Relaxed structures: SrAlGeH

In SrAlGeH, one Al atom in 18 was replaced by Zn, Ga or Hg. All runs used one cell of 72 atoms, in which the atoms and the lattice relaxed.

Hg substituting for Al in SrAlGeH (P3m1), 1 in 18, relaxed in r2SCAN (VASP):
{"group": "R3m", "cell": {"a": 12.747, "c": 29.972}, "sites": [["Al", "3a", 0, 0, 0.2431], ["Al", "3a", 0, 0, 0.4096], ["Al", "3a", 0, 0, 0.5766], ["Al", "3a", 0, 0, 0.7427], ["Al", "3a", 0, 0, 0.9116], ["Al", "18c", 0.0002, 0.3352, 0.0758], ["Al", "18c", 0.0008, 0.3338, 0.9096], ["Ge", "9b", 0.1, 0.55, 0.7612], ["Ge", "9b", 0.1101, 0.555, 0.5933], ["Ge", "9b", 0.1106, 0.5553, 0.2598], ["Ge", "9b", 0.111, 0.222, 0.4271], ["Ge", "9b", 0.111, 0.222, 0.2602], ["Ge", "9b", 0.1111, 0.2222, 0.7601], ["H", "3a", 0, 0, 0.0083], ["H", "3a", 0, 0, 0.1857], ["H", "3a", 0, 0, 0.352], ["H", "3a", 0, 0, 0.519], ["H", "3a", 0, 0, 0.685], ["H", "3a", 0, 0, 0.8535], ["H", "18c", 0.0001, 0.3332, 0.1854], ["H", "18c", 0.0018, 0.3342, 0.3515], ["Hg", "3a", 0, 0, 0.0782], ["Sr", "9b", 0.2203, 0.1101, 0.0003], ["Sr", "9b", 0.2209, 0.1104, 0.1658], ["Sr", "9b", 0.2212, 0.1106, 0.501], ["Sr", "9b", 0.2214, 0.1107, 0.8342], ["Sr", "9b", 0.2218, 0.1109, 0.6661], ["Sr", "9b", 0.222, 0.444, 0.0003]]}

Hg substituting for Al in SrAlGeH (P3m1), 1 in 18, relaxed in PBEsol (ABINIT):
{"group": "R3m", "cell": {"a": 12.726, "c": 28.99}, "sites": [["Al", "3a", 0, 0, 0.2441], ["Al", "3a", 0, 0, 0.4104], ["Al", "3a", 0, 0, 0.5772], ["Al", "3a", 0, 0, 0.7436], ["Al", "3a", 0, 0, 0.9144], ["Al", "18c", 0.0002, 0.3349, 0.0766], ["Al", "18c", 0.0007, 0.334, 0.9105], ["Ge", "9b", 0.1019, 0.5509, 0.7614], ["Ge", "9b", 0.1093, 0.5547, 0.5938], ["Ge", "9b", 0.1108, 0.5554, 0.2602], ["Ge", "9b", 0.1111, 0.2221, 0.2607], ["Ge", "9b", 0.1111, 0.5555, 0.4273], ["Ge", "9b", 0.1111, 0.5556, 0.0943], ["H", "3a", 0, 0, 0.0038], ["H", "3a", 0, 0, 0.1841], ["H", "3a", 0, 0, 0.3499], ["H", "3a", 0, 0, 0.5165], ["H", "3a", 0, 0, 0.6829], ["H", "3a", 0, 0, 0.8529], ["H", "18c", 0, 0.3332, 0.1833], ["H", "18c", 0.0019, 0.3341, 0.3492], ["Hg", "3a", 0, 0, 0.0772], ["Sr", "9b", 0.2206, 0.1103, 0.8354], ["Sr", "9b", 0.221, 0.1105, 0.1671], ["Sr", "9b", 0.2215, 0.1108, 0.5016], ["Sr", "9b", 0.2217, 0.1108, 0.6672], ["Sr", "9b", 0.2218, 0.1109, 0.0008], ["Sr", "9b", 0.2221, 0.4442, 0.0012]]}
